Tetragonal BaSr2Cu from first principles

This crystal was built from BaSr2Zn (P4mm) by replacing Zn by Cu.

Method
We optimised the atoms and lattice with plane-wave r2SCAN in our DFT code, keeping the symmetry. For comparison we relaxed it with PBEsol (our DFT code).

Computing times, on virtual CPUs of a shared Intel Xeon server
Method | k-points | One run
r2SCAN (our DFT code) | 9×9×4 | 1.8 min on 1 CPU
PBEsol (our DFT code) | 9×9×4 | 47 s on 1 CPU
OFR2 (VASP) | 9×9×4 | not given
MS2 (GPAW) | 9×9×4 | not given
HSE06 (our DFT code) | 7×7×3 | 2.2 min on 2 CPUs
One run is the wall time to compute the 4-atom cell from scratch, at fixed geometry with those k-points, plus any analysis of its bands, orbitals and charges, which differs between methods.

The plasma energy is the unscreened one, from the bands' slopes on the Fermi surface, which was sampled on a fine grid of its own, and not on the k-mesh. It is not the plasmon's energy, which is shifted by transitions between bands. Among metals that have been measured, Drude fits to optical data mostly come within 10% of such values for simple and noble metals. They are up to about 40% lower for transition metals and their compounds, and lower still for strongly correlated ones. The mean over directions is a root mean square. The resistivity is only the part that phonons cause in a perfect, ordered crystal, by the Boltzmann equation with harmonic phonons and no thermal expansion. In tests, half of 74 compounds measured 1.1 to 2 times r2SCAN's value, or 1.2 to 2.1 times PBEsol's, in part from their defects. A quarter measured more, carbides often several times as much, and a few about a third less than was computed. The mean over directions is the inverse of the mean conductivity, and is near a polycrystal's value.

Structure
The crystal is tetragonal (P4mm). Its primitive cell in extended XYZ format, in Å:
4
Lattice="3.9773 0 0 0 3.9773 0 0 0 10.5982" pbc="T T T"
Cu 1.989 1.989 2.045
Sr 0 0 3.774
Sr 1.989 1.989 7.127
Ba 0 0 0.111

Properties
Property | r2SCAN | PBEsol
Formation energy (eV/atom) | 0.051 | 0.052
Volume per atom (Å³) | 41.91 | 38.85
Resistivity from phonons at 300 K (mean over directions), in μΩ cm | 41.0 | 47.1
Drude plasma energy (mean over directions), in eV | 2.91 | 2.76

It has no band gap in r2SCAN. It has none in HSE06 either.

Stability
At 0 K, r2SCAN finds no imaginary vibration in a supercell of 72 atoms. In r2SCAN it is unstable against its elements.